Relaxed structures: BaPbO3

In BaPbO3, every Ba atom was replaced by Mg, Ca, Cd or Sn. Each began in the structure of BaPbO3, and the atoms and the lattice relaxed within its symmetry.

CaPbO3 (Pm-3m), unstable to distortion according to a learned potential, relaxed in PBEsol (VASP):
{"group": "Pm-3m", "cell": {"a": 4.197}, "sites": [["Ca", "1b", 0.5, 0.5, 0.5], ["O", "3d", 0, 0, 0.5], ["Pb", "1a", 0, 0, 0]]}

SnPbO3 (Pm-3m), unstable to distortion according to a learned potential, relaxed in PBEsol (VASP):
{"group": "Pm-3m", "cell": {"a": 4.221}, "sites": [["O", "3d", 0, 0, 0.5], ["Pb", "1a", 0, 0, 0], ["Sn", "1b", 0.5, 0.5, 0.5]]}
